Relaxed structures: TeO2

Films of TeO2 were cut with (001), (100) or (101) faces. Each has the bulk's composition, and bare surfaces. The in-plane lattice was held at the bulk's, and all atoms relaxed.

The (001) surface of TeO2 (P43212), 11.2 Å film, relaxed in PBEsol (VASP):
18
Lattice="4.8207 0 0 0 4.8207 0 0 0 23.1484" pbc="T T F"
O 0.951 0.884 6.52
O 3.87 3.803 6.52
Te 2.41 2.344 6.567
O 3.354 1.4 7.915
O 1.467 3.287 7.915
Te 0 4.754 7.865
O 0.944 0.876 10.873
Te 2.41 2.342 10.917
O 3.877 3.808 10.873
Te 0 4.752 12.231
O 3.354 1.398 12.275
O 1.466 3.286 12.275
O 0.944 0.877 15.234
O 3.877 3.811 15.234
Te 2.41 2.344 15.283
O 3.361 1.393 16.629
O 1.459 3.294 16.629
Te 0 4.754 16.582

The (100) surface of TeO2 (P43212), 9.6 Å film, relaxed in PBEsol (VASP):
24
Lattice="4.8207 0 0 0 7.4464 0 0 0 22.4686" pbc="T T F"
Te 4.68 0.147 6.685
O 3.253 1.347 6.904
O 4.007 5.983 7.332
O 1.669 3.48 7.788
O 0.935 0.59 8.22
Te 2.294 2.015 8.734
Te 2.446 5.39 8.881
O 3.627 4.055 9.529
O 3.153 6.938 9.9
O 0.759 2.241 10.154
O 1.231 5.105 10.568
Te 4.667 7.388 11.186
Te 0.154 3.665 11.282
O 3.59 1.382 11.9
O 4.062 5.964 12.315
O 1.668 3.214 12.568
O 1.194 0.332 12.939
Te 2.375 1.667 13.588
Te 2.527 5.739 13.735
O 3.886 4.313 14.249
O 3.152 7.203 14.681
O 0.814 2.26 15.137
O 1.568 5.07 15.565
Te 0.141 3.87 15.783

The (101) surface of TeO2 (P43212), 8.1 Å film, relaxed in PBEsol (VASP):
24
Lattice="8.8706 0 0 0 4.8207 0 0 0 19.9368" pbc="T T F"
O 7.547 3.288 6.533
Te 0.457 2.427 6.704
O 2.478 1.735 6.808
O 4.788 3.351 7.094
Te 6.21 4.567 7.372
O 1.143 3.832 7.779
O 8.603 1.349 8.183
Te 3.473 2.324 8.342
O 4.88 1.047 8.583
O 6.908 4.124 9.106
O 2.325 0.778 9.426
Te 0.578 0.101 9.471
Te 6.432 2.512 10.466
O 4.685 3.188 10.51
O 0.101 1.713 10.831
O 2.13 3.458 11.354
Te 3.536 4.735 11.595
O 7.277 3.759 11.754
O 5.867 1.422 12.158
Te 0.8 2.157 12.565
O 2.222 0.941 12.843
O 4.532 4.146 13.128
Te 6.553 0.017 13.233
O 8.333 0.878 13.404
